Relaxed structures: Sr2OTe

In Sr2OTe, every Te atom was replaced by S or Se. Each began in the structure of Sr2OTe, and the atoms and the lattice relaxed within its symmetry.

Sr2OS (R-3m), relaxed in PBE (VASP):
{"group": "R-3m", "cell": {"a": 3.965, "c": 19.721}, "sites": [["O", "3a", 0, 0, 0], ["S", "3b", 0, 0, 0.5], ["Sr", "6c", 0, 0, 0.2603]]}

Sr2OSe (R-3m), relaxed in PBE (VASP):
{"group": "R-3m", "cell": {"a": 4.036, "c": 20.264}, "sites": [["O", "3a", 0, 0, 0], ["Se", "3b", 0, 0, 0.5], ["Sr", "6c", 0, 0, 0.263]]}

Sr2OSe (R-3m), held on the lattice of Sr2OTe, relaxed in PBE (VASP):
{"group": "R-3m", "cell": {"a": 4.153, "c": 21.331}, "sites": [["O", "3a", 0, 0, 0], ["Se", "3b", 0, 0, 0.5], ["Sr", "6c", 0, 0, 0.2619]]}
